CrBiI (R3m)

This crystal was modelled from CrAsI (R3m; itself made from MoSe2 by substitution) by replacing As by Bi.

Method
rev-vdW-DF2: plane-wave DFT (VASP), gave the structure
r2SCAN+rVV10: meta-GGA DFT (VASP), at the rev-vdW-DF2 geometry
LDA: plane-wave DFT (GPAW), at the rev-vdW-DF2 geometry

Computing times, on virtual CPUs of a shared server
Method | k-points | One run
rev-vdW-DF2 (VASP) | 12×12×12 | not given
LDA (GPAW) | 12×12×12 | 8.6 min on 4 CPUs
r2SCAN+rVV10 (VASP) | 12×12×12 | not given
HSE06 (VASP) | 6×6×6 | not given
One run is the wall time to compute the 3-atom cell from scratch, at fixed geometry with those k-points, plus any analysis of its bands, orbitals and charges, which differs between methods.

The formation energy's elemental references include the I2 molecule. The Fermi velocity is from interpolated bands, which at times puts it 10 to 20% too low. The density of states is a broadened average over interpolated bands, and can be 20% or more from the value at the Fermi level itself. Bulk CrBiI was computed with parallel spins. At its relaxed geometry under rev-vdW-DF2, the lower of two antiparallel starts ends about 65 meV per magnetic atom lower, so the moment, gap and stability given are not the ground state's.

Structure
The crystal is trigonal, R3m (No. 160, hexagonal axes), with a = 3.686 Å, c = 22.111 Å. Its sites are Cr 3a (0, 0, 0.6699); Bi 3a (0, 0, 0.2450); I 3a (0, 0, 0.4188).

Stability
In rev-vdW-DF2 it is unstable against its elements.

Properties
Formation energy (eV/atom): rev-vdW-DF2 gives 0.111
Spin moment per atom (μB): rev-vdW-DF2 gives 1.17, r2SCAN+rVV10 gives 1.19, LDA gives 1.16
Volume per atom (Å³): rev-vdW-DF2 gives 28.91
Density of states at E_F (states/eV per atom): rev-vdW-DF2 gives 0.61, r2SCAN+rVV10 gives 0.44, LDA gives 0.67
Mean Fermi velocity (10⁵ m/s): rev-vdW-DF2 gives 3.4, r2SCAN+rVV10 gives 4.2, LDA gives 3.2

It has no band gap in rev-vdW-DF2, and the states at the Fermi level are mainly Cr d.